Relaxed structures from a DFT study of interstitial Si in As2Se3 (P21/c)

They can include metastable forms and reference structures, such as a clean host or a free molecule. Learned potentials proposed many of the starting structures, and made any amorphous part.

A periodic cell (As24Se36Si, charge +2), relaxed in r2SCAN+rVV10:
61
Lattice="0 9.9959 0 0.1042 0 12.0943 12.9675 0 0.0064" pbc="T T T"
As 8.27 6.65 0.044
As 12.548 6.677 0.19
Se 0.279 8.829 1.05
Se 8.692 8.757 1.137
Se 4.542 8.598 1.192
Se 6.238 1.855 1.493
Se 1.809 1.963 1.533
Se 10.554 1.963 1.518
Se 2.57 5.599 1.599
Se 6.811 5.725 1.787
Se 10.985 5.968 1.899
Si 3.208 7.446 2.735
As 6.434 7.843 2.802
As 10.377 8.125 2.794
As 4.795 2.883 3.171
As 0.431 3.046 3.236
As 9.095 2.995 3.186
As 1.399 8.88 3.166
Se 4.259 0.842 4.315
Se 8.569 0.914 4.286
Se 12.682 1.043 4.389
Se 4.702 6.86 4.412
Se 8.979 7.08 4.513
Se 0.312 7.216 4.559
Se 2.077 3.842 4.825
Se 6.337 3.789 4.812
Se 10.573 3.965 4.844
As 2.687 1.822 5.953
As 7.019 1.816 5.955
As 11.218 2 6.039
As 10.332 8.305 6.173
As 1.68 8.354 6.254
As 6.255 8.427 6.331
Se 2.373 6.242 7.126
Se 6.659 6.167 7.1
Se 10.953 6.234 7.207
Se 4.106 3.025 7.551
Se 8.383 3.076 7.553
Se 12.732 3.143 7.58
Se 8.574 9.034 7.786
Se 4.608 9.113 7.923
Se 0.165 9.097 7.988
As 8.213 6.838 8.83
As 4 6.919 8.76
As 12.562 6.936 8.897
As 2.705 1.986 9.269
As 7.052 1.957 9.264
As 11.358 2.05 9.265
Se 6.458 4.032 10.305
Se 2.174 4.093 10.319
Se 10.761 4.116 10.337
Se 2.602 7.872 10.539
Se 6.878 7.86 10.594
Se 11.233 7.91 10.683
Se 4.264 1.121 10.919
Se 8.648 1.139 10.891
Se 12.925 1.193 10.894
As 4.079 6.551 11.924
As 4.956 3.119 12.005
As 0.586 3.207 11.982
As 9.253 3.167 12.003

A periodic cell (As24Se36Si, charge +4), relaxed in r2SCAN+rVV10:
61
Lattice="0 9.9959 0 0.1042 0 12.0943 12.9675 0 0.0064" pbc="T T T"
Si 2.148 9.992 0.019
As 3.72 6.722 0.132
As 12.514 6.843 0.148
As 8.051 6.753 0.164
Se 4.283 8.865 1.081
Se 8.663 8.798 1.224
Se 0.303 8.885 1.371
Se 2.062 1.932 1.476
Se 6.235 1.975 1.47
Se 10.573 1.972 1.504
Se 6.325 5.978 1.761
Se 2.304 5.783 1.878
Se 11.033 6.037 1.879
As 5.941 8.038 2.897
As 10.238 8.088 2.899
As 1.904 7.857 3.029
As 4.855 3.003 3.222
As 9.22 3.034 3.206
As 0.219 2.987 3.374
Se 4.249 0.898 4.235
Se 12.858 0.784 4.292
Se 8.649 0.949 4.25
Se 4.589 7.002 4.597
Se 8.908 6.971 4.598
Se 0.353 7.018 4.66
Se 10.996 3.773 4.797
Se 1.943 3.791 4.854
Se 6.422 3.824 4.868
As 2.666 1.737 5.879
As 7.096 1.794 5.934
As 11.379 1.681 5.993
As 6.015 8.312 6.144
As 10.311 8.195 6.208
As 1.768 8.255 6.262
Se 2.501 6.202 7.282
Se 6.396 6.217 7.346
Se 10.984 6.166 7.277
Se 4.081 2.97 7.483
Se 8.495 3.017 7.549
Se 12.806 2.992 7.541
Se 8.755 9.036 7.893
Se 0.185 9.092 7.907
Se 4.541 9.203 7.854
As 4.236 6.991 8.759
As 8.18 6.956 8.939
As 12.548 6.988 8.927
As 2.525 2.129 9.112
As 7.164 1.898 9.248
As 11.449 1.958 9.233
Se 6.366 3.951 10.265
Se 2.117 4.203 10.26
Se 11.066 4.008 10.385
Se 6.835 8.019 10.642
Se 11.161 8.011 10.677
Se 2.359 8.063 10.659
Se 4.116 1.107 10.773
Se 8.742 1.186 10.921
Se 0.14 1.125 11.05
As 4.887 3.145 11.996
As 9.344 3.231 11.988
As 0.69 3.272 12

A periodic cell (As24Se36Si), relaxed in r2SCAN+rVV10:
61
Lattice="0 9.9959 0 0.1042 0 12.0943 12.9675 0 0.0064" pbc="T T T"
As 3.974 6.727 0.087
As 8.203 6.757 0.069
As 12.692 6.697 0.524
Se 4.702 8.811 1.035
Se 8.811 8.839 1.099
Se 6.252 2.103 1.437
Se 1.925 2.001 1.45
Se 10.524 2.099 1.486
Se 0.431 8.745 1.506
Se 6.75 5.927 1.849
Se 2.639 5.943 2.042
Se 10.887 5.934 1.998
As 6.272 8.095 2.765
As 2.421 8.141 2.946
As 10.302 8.091 2.866
As 0.484 3.033 3.121
As 4.777 3.06 3.136
As 9.197 3.309 3.145
Se 8.505 1.179 4.025
Se 4.28 0.914 4.128
Se 12.756 0.933 4.117
Se 4.789 7.112 4.479
Se 8.85 7.123 4.617
Se 12.733 7.043 4.746
Se 2.031 3.761 4.818
Se 6.274 3.91 4.842
Se 10.758 3.945 4.876
As 1.771 8.05 5.508
As 2.71 1.694 5.84
As 7.022 1.86 5.825
As 11.29 1.806 5.856
As 9.723 8.984 5.969
As 6.061 8.343 6.205
Si 11.572 7.689 6.592
Se 2.376 6.166 6.983
Se 6.657 6.218 7.158
Se 12.812 2.715 7.528
Se 4.09 2.9 7.461
Se 8.449 2.986 7.483
Se 10.992 5.888 7.782
Se 4.401 9.102 7.807
Se 12.941 8.867 8.002
Se 8.686 9.082 8.12
As 3.848 6.945 8.733
As 8.199 6.84 8.908
As 11.387 1.717 9.246
As 2.741 1.85 9.202
As 7.008 1.977 9.186
As 12.742 6.774 9.276
Se 10.867 3.881 10.228
Se 2.089 3.963 10.16
Se 6.43 4.099 10.175
Se 2.555 7.928 10.618
Se 6.762 7.877 10.619
Se 4.34 1.167 10.883
Se 8.524 1.182 10.904
Se 12.952 0.999 10.964
Se 11.373 7.802 10.98
As 0.585 3.12 11.894
As 9.265 3.234 11.908
As 4.923 3.254 11.897

A periodic cell (As24Se36Si, charge +1, atomic moments summing to 0.5 μB), relaxed in r2SCAN+rVV10:
61
Lattice="0 9.9959 0 0.1042 0 12.0943 12.9675 0 0.0064" pbc="T T T"
As 3.821 6.677 0.048
As 7.962 6.717 0.113
As 12.527 6.715 0.202
Se 0.239 8.794 1.193
Se 4.303 8.752 1.18
Se 8.588 8.783 1.154
Se 2.035 1.903 1.486
Se 6.359 1.924 1.491
Se 10.646 1.985 1.509
Se 6.474 5.851 1.846
Se 10.901 5.923 1.812
Se 2.285 5.868 1.868
As 1.95 8.049 2.737
As 10.277 8.077 2.705
As 5.924 7.968 2.838
As 4.932 2.934 3.192
As 0.641 2.998 3.161
As 9.281 3.062 3.209
Se 4.337 0.834 4.225
Se 8.82 0.948 4.315
Se 12.91 0.956 4.258
Se 8.937 6.958 4.456
Se 4.582 6.974 4.606
Se 10.929 4.029 4.686
Se 12.713 7.038 4.676
Se 2.214 3.776 4.823
Se 6.486 3.756 4.86
As 2.81 1.736 5.923
As 7.154 1.73 5.934
As 11.483 2.073 5.921
Si 10.717 7.172 5.852
As 1.341 8.206 6.072
As 5.973 8.23 6.182
As 10.538 9.347 6.737
Se 2.046 6.209 7.172
Se 6.682 6.179 7.209
Se 4.226 2.955 7.513
Se 8.518 2.962 7.536
Se 13.012 3.027 7.576
Se 10.6 5.768 7.605
Se 4.37 9.028 7.826
Se 12.687 8.964 7.958
Se 8.741 9.129 8.285
As 3.764 6.888 8.764
As 12.331 6.754 9.031
As 8.148 6.852 8.991
As 2.862 1.909 9.246
As 7.156 1.959 9.292
As 11.526 2.047 9.26
Se 2.293 4.012 10.281
Se 6.535 4.059 10.292
Se 10.976 4.106 10.4
Se 2.464 7.889 10.568
Se 6.598 7.905 10.643
Se 11.106 7.886 10.767
Se 4.446 1.102 10.889
Se 13.036 1.129 10.905
Se 8.784 1.22 10.93
As 0.755 3.145 11.981
As 5.04 3.138 11.993
As 9.368 3.245 12.032

A periodic cell (As24Se36Si, charge +3, atomic moments summing to 0.6 μB), relaxed in r2SCAN+rVV10:
61
Lattice="0 9.9959 0 0.1042 0 12.0943 12.9675 0 0.0064" pbc="T T T"
Si 2.154 9.99 0.019
As 3.758 6.748 0.154
As 8.066 6.761 0.157
As 12.473 6.809 0.161
Se 4.304 8.884 1.139
Se 8.687 8.804 1.219
Se 0.204 8.845 1.369
Se 2.006 2.015 1.519
Se 6.246 1.991 1.469
Se 10.585 1.98 1.498
Se 6.404 5.954 1.794
Se 2.289 5.822 1.871
Se 10.986 5.987 1.883
As 5.966 8.024 2.899
As 10.259 8.068 2.893
As 1.83 7.891 3.012
As 4.861 3.023 3.212
As 9.218 3.034 3.207
As 0.306 3.012 3.34
Se 4.244 0.916 4.216
Se 8.631 0.94 4.233
Se 12.883 0.825 4.275
Se 4.599 7.003 4.598
Se 8.907 6.981 4.598
Se 0.319 6.997 4.659
Se 10.907 3.787 4.835
Se 1.98 3.812 4.869
Se 6.431 3.817 4.867
As 2.694 1.755 5.888
As 7.095 1.782 5.932
As 11.376 1.705 5.973
As 10.305 8.207 6.211
As 6.021 8.283 6.166
As 1.739 8.236 6.252
Se 2.458 6.179 7.269
Se 6.481 6.202 7.314
Se 10.967 6.171 7.277
Se 4.114 2.993 7.483
Se 8.492 3.007 7.546
Se 12.798 2.987 7.542
Se 8.767 9.046 7.91
Se 0.186 9.073 7.922
Se 4.519 9.165 7.869
As 4.136 6.975 8.796
As 8.178 6.955 8.939
As 12.539 6.966 8.931
As 2.602 2.097 9.129
As 11.43 1.968 9.238
As 7.139 1.921 9.251
Se 6.414 4.002 10.264
Se 10.992 4.032 10.349
Se 2.141 4.168 10.265
Se 2.418 7.977 10.62
Se 6.815 8.01 10.648
Se 11.152 7.997 10.674
Se 4.224 1.144 10.771
Se 8.712 1.184 10.925
Se 0.124 1.106 11
As 0.669 3.244 11.981
As 4.923 3.18 11.983
As 9.331 3.226 11.99

A periodic cell (As24Se36Si, charge +4), relaxed in r2SCAN+rVV10:
61
Lattice="0 9.9959 0 0.1042 0 12.0943 12.9675 0 0.0064" pbc="T T T"
As 7.987 6.745 0.121
As 3.781 6.752 0.2
Se 2.317 2.028 0.96
Se 8.885 8.703 1.173
Se 4.178 8.806 1.329
Se 0.133 8.857 1.313
Se 6.329 2.072 1.434
Se 10.604 2.078 1.457
Se 10.888 5.715 1.761
Se 2.242 5.788 1.843
Se 6.49 5.978 1.867
As 1.64 7.83 2.942
As 10.334 7.879 2.902
As 5.936 8.103 2.869
As 9 2.967 3.034
As 0.819 3.029 3.104
As 4.92 3.06 3.188
Si 12.165 4.852 3.506
Se 4.325 0.915 4.132
Se 8.627 0.893 4.147
Se 12.814 1.093 4.087
Se 0.107 6.663 4.562
Se 4.632 6.993 4.61
Se 8.825 7.037 4.622
Se 2.203 3.838 4.896
Se 6.477 3.805 4.887
Se 10.514 3.927 4.904
As 2.815 1.727 5.849
As 7.078 1.711 5.873
As 11.44 1.856 5.911
As 6 8.18 6.204
As 10.257 8.255 6.208
As 2.159 8.46 6.491
Se 2.366 6.182 7.231
Se 6.56 6.181 7.337
Se 10.908 6.241 7.308
Se 4.197 2.916 7.51
Se 8.474 2.893 7.506
Se 12.856 3.011 7.484
Se 4.218 9.016 7.901
Se 0.311 9.148 7.877
Se 8.748 9.109 7.912
As 12.64 6.988 8.806
As 3.853 6.822 9.017
As 8.169 7.015 8.963
As 2.611 2.074 9.147
As 11.397 1.984 9.209
As 7.185 1.824 9.254
Se 2.051 4.222 10.03
Se 6.56 3.985 10.139
Se 10.897 4.116 10.21
Se 11.334 8.052 10.599
Se 2.415 7.967 10.699
Se 6.74 8.057 10.656
Se 8.795 1.174 10.923
Se 12.979 1.209 10.872
Se 4.004 1.389 11.142
As 0.696 3.296 11.817
As 9.342 3.289 11.885
As 5.118 3.427 11.964
As 12.92 6.984 12.036

A periodic cell (As24Se36Si, charge +2), relaxed in r2SCAN+rVV10:
61
Lattice="0 9.9959 0 0.1042 0 12.0943 12.9675 0 0.0064" pbc="T T T"
As 3.648 6.798 0.062
As 7.979 6.747 0.173
Se 4.494 8.71 1.294
Se 12.657 8.894 1.273
Se 2.03 1.933 1.394
Se 6.403 1.911 1.45
Se 10.705 2.166 1.413
Se 8.544 8.81 1.474
Se 6.52 5.585 1.717
Se 10.911 5.88 1.724
Se 2.027 6.018 1.733
Si 5.582 7.357 2.782
As 10.648 7.971 2.822
As 1.492 8.099 2.813
As 4.943 2.901 3.138
As 0.669 2.992 3.121
As 9.409 3.323 3.127
As 7.409 8.64 3.684
Se 8.905 1.211 4.101
Se 4.35 0.804 4.168
Se 12.957 0.924 4.175
Se 8.813 6.825 4.532
Se 0.141 7.011 4.519
Se 4.33 6.728 4.591
Se 2.232 3.746 4.801
Se 6.436 3.782 4.821
Se 11.043 3.99 4.771
As 7.25 1.776 5.815
As 2.845 1.698 5.875
As 11.468 1.9 5.874
As 5.83 7.927 6.154
As 10.135 8.238 6.216
As 1.509 8.265 6.177
Se 10.81 6.177 7.23
Se 2.055 6.195 7.266
Se 6.42 5.962 7.364
Se 4.263 2.897 7.469
Se 8.569 2.967 7.483
Se 12.934 3.027 7.487
Se 4.394 9.004 7.77
Se 8.51 8.978 7.83
Se 12.897 9.151 7.807
As 8.056 6.859 8.923
As 3.696 6.955 8.877
As 12.368 7.039 8.861
As 2.876 1.897 9.208
As 7.197 1.886 9.201
As 11.494 2.025 9.182
Se 2.354 4.023 10.216
Se 6.58 3.982 10.211
Se 10.885 4.133 10.181
Se 2.401 8.108 10.607
Se 10.942 8.052 10.581
Se 6.711 7.946 10.672
Se 4.453 1.059 10.862
Se 8.799 1.162 10.887
Se 13.038 1.21 10.856
As 5.071 3.095 11.933
As 0.775 3.226 11.907
As 9.352 3.259 11.88
As 12.453 6.85 12.074

A periodic cell (As24Se36Si, charge +1, atomic moments summing to 0.5 μB), relaxed in r2SCAN+rVV10:
61
Lattice="0 9.9959 0 0.1042 0 12.0943 12.9675 0 0.0064" pbc="T T T"
As 12.45 6.801 0.014
As 3.845 6.715 0.134
As 7.917 6.704 0.302
Se 0.125 8.846 1.116
Se 4.305 8.808 1.245
Se 8.666 8.791 1.183
Se 6.287 2.035 1.448
Se 10.613 2.023 1.429
Se 1.962 2.094 1.41
Se 2.188 5.884 1.732
Se 10.924 5.88 1.669
Se 6.431 5.931 2.066
As 10.34 7.974 2.714
As 1.764 8.052 2.664
As 0.623 3.313 2.999
As 5.806 8.077 3.006
As 4.862 3.009 3.16
As 9.259 3.067 3.161
Se 4.277 0.877 4.155
Se 8.652 0.963 4.192
Se 12.783 0.6 4.348
Se 8.972 6.938 4.409
Se 0.495 6.843 4.502
Se 4.493 6.757 4.645
Se 2.089 3.753 4.807
Se 10.906 3.809 4.781
Se 6.405 3.786 4.863
Si 12.407 8.635 5.484
As 2.724 1.673 5.854
As 7.143 1.781 5.912
As 2.772 7.999 5.868
As 11.301 1.793 5.976
As 10.133 8.248 6.095
As 6.384 8.449 6.497
Se 2.38 6.109 7.273
Se 6.722 6.24 7.309
Se 10.772 6.261 7.287
Se 4.178 2.862 7.428
Se 8.492 3.045 7.519
Se 12.798 2.983 7.495
Se 0.134 9.105 7.644
Se 4.319 9.011 7.801
Se 7.993 9.317 8.142
As 12.461 7.044 8.809
As 3.971 6.857 8.957
As 8.113 7.117 9.137
As 2.801 1.914 9.191
As 11.396 1.972 9.213
As 7.05 2.06 9.246
Se 2.241 4.063 10.132
Se 10.821 4.095 10.219
Se 6.506 4.185 10.293
Se 2.542 7.902 10.606
Se 11.154 8.097 10.579
Se 4.405 1.165 10.853
Se 8.615 1.193 10.888
Se 12.975 1.172 10.861
Se 6.567 7.91 10.862
As 0.667 3.24 11.845
As 4.969 3.229 11.933
As 9.295 3.236 11.93

A periodic cell (As24Se36Si, charge +1, atomic moments summing to 0.5 μB), relaxed in r2SCAN+rVV10:
61
Lattice="0 9.9959 0 0.1042 0 12.0943 12.9675 0 0.0064" pbc="T T T"
As 3.925 6.701 0.139
As 8.14 6.755 0.124
As 12.642 6.735 0.376
Se 8.781 8.839 1.128
Se 4.462 8.811 1.19
Se 0.354 8.858 1.249
Se 1.908 2.005 1.442
Se 6.276 2.094 1.44
Se 10.532 2.128 1.465
Se 6.644 5.948 1.876
Se 2.46 5.969 1.996
Se 10.988 5.979 1.995
As 2.135 8.213 2.764
As 6.119 8.078 2.858
As 10.301 8.113 2.851
As 0.484 3.043 3.132
As 4.797 3.054 3.131
As 9.203 3.335 3.122
Se 8.524 1.205 4.017
Se 4.284 0.907 4.118
Se 12.762 0.937 4.107
Se 4.678 7.062 4.573
Se 8.88 7.106 4.594
Se 0.131 7.086 4.71
Se 2.049 3.753 4.828
Se 10.773 3.972 4.843
Se 6.274 3.899 4.852
As 2.715 1.679 5.828
As 11.297 1.835 5.83
As 7.041 1.851 5.827
As 9.773 8.985 5.899
As 1.914 8.05 6.078
As 6.032 8.28 6.228
Si 11.642 7.647 6.429
Se 2.409 6.019 7.222
Se 6.704 6.185 7.198
Se 12.832 2.738 7.497
Se 4.111 2.849 7.464
Se 8.458 2.996 7.477
Se 11.001 5.866 7.637
Se 0.081 8.815 7.895
Se 4.428 9.009 7.908
Se 8.782 9.092 8.084
As 3.966 6.847 8.898
As 8.237 6.876 8.926
As 2.755 1.83 9.215
As 11.354 1.825 9.205
As 7.043 1.97 9.189
As 12.688 6.686 9.205
Se 2.116 3.95 10.168
Se 10.84 3.973 10.203
Se 6.438 4.088 10.173
Se 2.559 7.869 10.633
Se 6.786 7.924 10.637
Se 11.294 7.816 10.817
Se 12.9 1.059 10.909
Se 4.356 1.153 10.898
Se 8.579 1.197 10.899
As 0.584 3.141 11.892
As 4.945 3.241 11.905
As 9.259 3.265 11.902

A periodic cell (As24Se36Si), relaxed in r2SCAN+rVV10:
61
Lattice="0 9.9959 0 0.1042 0 12.0943 12.9675 0 0.0064" pbc="T T T"
As 8.14 6.737 0.083
Si 1.194 6.909 0.665
Se 4.116 8.777 1.21
Se 8.838 8.762 1.166
Se 10.577 2.031 1.48
Se 6.2 2.103 1.47
Se 1.977 2.221 1.522
Se 0.477 8.902 1.451
Se 6.554 5.886 1.701
Se 10.967 5.831 1.94
Se 2.11 5.792 2.449
As 5.91 7.987 2.644
As 10.476 8.055 2.795
As 4.841 3.116 3.223
As 9.162 3.059 3.194
As 0.491 3.097 3.265
As 1.827 8.07 3.305
Se 8.563 0.925 4.149
Se 12.914 0.921 4.204
Se 4.247 0.979 4.175
Se 4.772 6.95 4.515
Se 9.08 7.018 4.535
Se 0.112 7.194 4.822
Se 6.436 3.812 4.904
Se 10.701 3.782 4.93
Se 2.035 3.796 4.994
As 7.064 1.728 5.896
As 11.346 1.685 5.899
As 2.76 1.736 5.959
As 6.282 8.22 5.969
As 10.422 8.227 6.211
As 1.588 8.401 6.296
Se 6.752 6.206 7.19
Se 2.436 6.349 7.168
Se 11.014 6.178 7.335
Se 8.48 2.886 7.537
Se 4.135 3.036 7.541
Se 4.755 9.269 7.549
Se 12.728 2.817 7.572
Se 8.821 9.098 7.864
Se 13.022 9.185 8.016
As 4.107 7.251 8.665
As 8.28 7.006 8.898
As 12.622 7.017 8.948
As 7.003 1.942 9.245
As 11.362 1.693 9.268
As 2.758 1.992 9.263
Se 10.647 3.832 10.074
Se 2.639 8.469 10.137
Se 2.038 4.107 10.193
Se 6.527 4.118 10.195
Se 6.835 7.97 10.605
Se 11.322 7.925 10.808
Se 8.492 1.107 10.971
Se 12.944 1.08 11.007
Se 4.295 1.283 10.984
As 3.482 6.997 11.828
As 0.604 3.195 11.943
As 9.235 3.17 11.929
As 4.973 3.378 11.932
As 12.225 5.942 11.911

A periodic cell (As24Se36Si), relaxed in r2SCAN+rVV10:
61
Lattice="0 9.9959 0 0.1042 0 12.0943 12.9675 0 0.0064" pbc="T T T"
As 7.895 6.725 0.139
As 12.491 6.785 0.149
Se 8.601 8.814 1.095
Se 0.302 8.792 1.207
Se 1.988 1.977 1.428
Se 6.28 1.975 1.45
Se 10.6 2.096 1.461
Se 4.009 8.739 1.512
Se 2.176 5.645 1.784
Se 10.881 6.045 1.825
Se 6.526 5.88 1.987
As 1.952 7.767 2.685
As 10.301 8.229 2.704
As 5.95 7.989 2.961
As 4.802 2.952 3.137
As 0.602 3.05 3.134
As 9.25 3.211 3.149
Se 8.668 1.065 4.077
Se 4.191 0.838 4.162
Se 12.947 0.945 4.203
Se 8.998 7.338 4.55
Se 10.966 3.942 4.7
Se 4.635 6.941 4.673
Se 2.178 3.777 4.824
Se 6.316 3.721 4.866
Se 12.817 6.889 5.211
As 6.999 1.612 5.761
As 2.714 1.719 5.913
As 11.489 1.924 5.891
As 10.12 8.888 6.122
As 1.672 8.221 6.213
As 6.105 8.157 6.241
Si 11.381 7.09 6.986
Se 9.879 5.442 7.25
Se 2.436 6.172 7.227
Se 6.543 6.057 7.297
Se 8.363 2.646 7.479
Se 4.193 2.87 7.511
Se 12.915 3.101 7.516
Se 4.548 9.076 7.857
Se 8.646 8.95 8.009
Se 0.588 9.309 8.072
As 8.425 6.629 8.76
As 4.051 6.929 8.84
As 12.709 7.19 8.94
As 11.479 2.075 9.222
As 7.005 1.785 9.294
As 2.75 1.931 9.253
Se 6.466 3.964 10.195
Se 2.251 4.077 10.233
Se 10.894 4.156 10.303
Se 2.667 7.96 10.607
Se 11.172 8.009 10.601
Se 8.734 1.185 10.879
Se 12.969 1.206 10.921
Se 4.285 1.119 10.953
Se 6.318 7.956 10.997
As 0.714 3.264 11.943
As 9.322 3.265 11.913
As 4.958 3.188 11.952
As 4.223 6.843 12.076

A periodic cell (As24Se36Si), relaxed in r2SCAN+rVV10:
61
Lattice="0 9.9959 0 0.1042 0 12.0943 12.9675 0 0.0064" pbc="T T T"
As 12.468 6.773 0.01
As 8.065 6.749 0.105
As 3.591 6.728 0.157
Se 8.743 8.764 1.21
Se 12.832 8.809 1.236
Se 4.519 8.673 1.301
Se 2.056 1.933 1.396
Se 6.415 1.93 1.415
Se 10.702 2.14 1.382
Se 6.567 5.625 1.736
Se 10.915 5.82 1.72
Se 2.084 5.921 1.891
As 10.492 7.939 2.687
Si 5.641 7.384 2.834
As 1.517 8.046 2.896
As 4.974 2.946 3.101
As 0.677 2.986 3.112
As 9.432 3.317 3.113
Se 8.854 1.187 4.025
Se 4.373 0.837 4.119
Se 12.97 0.901 4.14
As 7.268 8.587 4.067
Se 8.819 6.837 4.486
Se 4.267 6.828 4.59
Se 0.153 7.012 4.594
Se 2.239 3.735 4.806
Se 6.455 3.816 4.8
Se 11.071 3.959 4.76
As 2.862 1.674 5.849
As 7.263 1.797 5.778
As 11.48 1.859 5.838
As 5.762 8.161 6.088
As 10.186 8.22 6.165
As 1.597 8.262 6.242
Se 10.769 6.171 7.237
Se 6.35 6.14 7.261
Se 2.045 6.184 7.336
Se 8.582 3.01 7.437
Se 4.256 2.864 7.461
Se 12.953 2.973 7.462
Se 8.517 9.012 7.739
Se 12.874 9.109 7.832
Se 3.89 9.208 8.019
As 7.991 6.913 8.851
As 12.382 6.994 8.858
As 3.611 7.106 8.979
As 2.883 1.824 9.205
As 7.201 1.929 9.153
As 11.527 1.979 9.173
Se 2.397 4.021 10.235
Se 6.562 4.018 10.173
Se 10.928 4.1 10.154
Se 11.01 7.98 10.632
Se 6.714 7.958 10.66
Se 4.51 1.063 10.838
Se 8.786 1.178 10.834
Se 2.191 7.992 10.829
Se 0.101 1.193 10.852
As 5.066 3.12 11.91
As 0.814 3.231 11.892
As 9.371 3.261 11.851

A periodic cell (As24Se36Si, charge +1, atomic moments summing to 0.6 μB), relaxed in r2SCAN+rVV10:
61
Lattice="0 9.9959 0 0.1042 0 12.0943 12.9675 0 0.0064" pbc="T T T"
As 3.631 6.754 0.112
As 8.024 6.769 0.144
Se 12.791 8.85 1.227
Se 4.495 8.681 1.31
Se 8.644 8.797 1.311
Se 2.048 1.93 1.39
Se 6.415 1.917 1.434
Se 10.712 2.151 1.395
Se 6.542 5.617 1.74
Se 10.893 5.869 1.712
Se 2.059 5.957 1.805
As 10.502 7.987 2.713
Si 5.598 7.366 2.83
As 1.509 8.066 2.844
As 4.963 2.914 3.123
As 0.68 2.987 3.115
As 9.435 3.323 3.12
As 7.261 8.665 3.931
Se 4.358 0.812 4.145
Se 8.897 1.206 4.072
Se 12.972 0.911 4.154
Se 8.771 6.89 4.509
Se 4.275 6.735 4.599
Se 0.149 7.015 4.556
Se 2.245 3.731 4.803
Se 6.447 3.803 4.809
Se 11.07 3.98 4.767
As 7.267 1.794 5.796
As 2.854 1.676 5.868
As 11.484 1.881 5.851
As 5.745 7.993 6.15
As 1.544 8.231 6.188
As 10.126 8.262 6.191
Se 10.762 6.205 7.227
Se 6.399 6.017 7.331
Se 2.052 6.172 7.306
Se 4.267 2.884 7.461
Se 8.584 2.999 7.46
Se 12.949 3.005 7.471
Se 8.482 9.004 7.799
Se 12.913 9.123 7.818
Se 4.234 9.057 7.902
As 8.021 6.893 8.906
As 3.67 6.982 8.93
As 12.359 7.021 8.856
As 2.895 1.864 9.205
As 7.203 1.921 9.176
As 11.516 2.004 9.169
Se 2.371 4.004 10.207
Se 6.581 4.01 10.205
Se 10.911 4.118 10.161
Se 10.979 8.037 10.607
Se 2.328 8.049 10.7
Se 6.696 7.957 10.671
Se 4.487 1.062 10.858
Se 8.795 1.179 10.854
Se 13.05 1.193 10.85
As 5.082 3.109 11.927
As 0.793 3.216 11.894
As 9.372 3.266 11.865
As 12.504 6.814 12.085

A periodic cell (As48Se72Si, charge +2), relaxed in r2SCAN+rVV10:
121
Lattice="0.1042 9.9959 12.0943 -0.1042 9.9959 -12.0943 -12.9675 9.9959 -0.0064" pbc="T T T"
Se -2.491 12.216 -10.615
Se -6.651 15.916 -10.231
As -11.537 18.001 -9.228
As -3.748 13.425 -8.89
Se -4.335 11.303 -7.953
Se -0.22 10.899 -7.872
Se -12.934 16.951 -7.515
Se -8.626 17.014 -7.495
Se -6.739 13.905 -7.233
Se -2.094 13.993 -7.233
As -5.961 11.888 -6.227
As -1.715 11.887 -6.173
As -10.385 21.718 -6.146
As -2.918 8.242 -5.854
As -7.214 18.24 -5.902
As -11.57 18.267 -5.896
Se -2.269 6.167 -4.858
Se -10.948 16.207 -4.843
Se -6.572 16.199 -4.814
Se -2.245 16.224 -4.846
Se -8.965 13.001 -4.599
Se -4.629 13.083 -4.569
Se -8.964 22.926 -4.552
Se -0.269 13.024 -4.539
Se -4.531 9.023 -4.252
Se -0.192 9.114 -4.24
Se -8.748 19.092 -4.2
Se -4.397 19.098 -4.171
As -5.038 6.917 -3.154
As -0.703 7.002 -3.185
As -9.34 16.983 -3.201
As -4.959 16.969 -3.188
As -0.671 17.006 -3.212
As -10.375 11.985 -2.885
As -6.051 12.007 -2.896
As -1.714 12.009 -2.854
As -10.346 21.912 -2.807
As -6.016 21.903 -2.803
Se -2.305 4.142 -1.884
Se -10.929 14.087 -1.844
Se -6.654 14.075 -1.819
Se -2.338 14.094 -1.808
Se -10.929 24.036 -1.82
Se -6.429 7.963 -1.457
Se -2.091 8.021 -1.461
Se -2.087 18.001 -1.457
Se -10.697 18.027 -1.442
Se -6.335 17.984 -1.396
Se -8.793 11.135 -1.255
Se -0.172 1.219 -1.196
Se -4.491 11.158 -1.247
Se -0.177 11.18 -1.182
Se -8.773 21.136 -1.126
Se -4.404 21.214 -1.116
As -3.826 3.334 -0.148
As -8.171 13.146 -0.128
As -12.459 13.242 -0.133
As -3.868 13.172 -0.13
As -12.469 23.201 -0.117
As -8.134 23.199 -0.096
As -0.613 16.744 0.022
As -0.662 6.803 0.121
As -9.311 16.739 0.082
As -4.967 16.733 0.148
As -9.312 26.757 0.139
As -5.018 6.756 0.157
Se -8.712 8.817 1.205
Se -4.394 8.827 1.182
Se 0.009 8.845 1.186
Se -8.446 18.677 1.298
Se -0.253 18.79 1.299
Se -11.076 11.942 1.429
Se -6.793 11.868 1.458
Se -2.465 11.944 1.46
Se -4.367 18.76 1.495
Se -11.077 21.971 1.477
Se -6.671 22.049 1.501
Se -6.406 15.567 1.726
Se -2.173 5.983 1.837
Se -2.06 15.781 1.781
Se -10.809 15.916 1.818
Se -10.901 25.913 1.817
As -2.798 8.092 2.844
Si -7.357 17.349 2.8
As -11.416 18.028 2.846
As -7.121 8.037 2.867
As -2.284 17.882 2.855
As -8.181 12.902 3.187
As -3.893 12.925 3.181
As -12.439 12.982 3.172
As -12.476 22.991 3.193
As -8.145 23.018 3.191
As -5.522 18.622 3.695
Se -8.788 10.818 4.228
Se -4.437 10.826 4.228
Se -0.13 10.902 4.218
Se -8.701 20.897 4.199
Se -4.164 7.047 4.583
Se -8.609 16.721 4.616
Se -4.137 16.799 4.568
Se -12.828 17.019 4.556
Se -2.315 13.782 4.814
Se -10.895 23.782 4.845
Se -6.619 13.712 4.86
Se -10.879 13.765 4.856
As -5.958 11.683 5.942
As -1.636 11.768 5.932
As -10.237 21.743 5.904
As -2.776 8.283 6.184
As -7.168 17.994 6.179
As -11.433 18.226 6.17
Se -6.505 16.013 7.317
Se -10.871 16.163 7.265
Se -4.566 12.936 7.528
Se -0.232 13.018 7.497
Se -8.604 19.001 7.846
Se 0.04 9.127 7.888
As -9.272 16.918 8.914
As -1.638 12.01 9.231
Se -6.539 14.029 10.25
Se -10.605 18.011 10.64
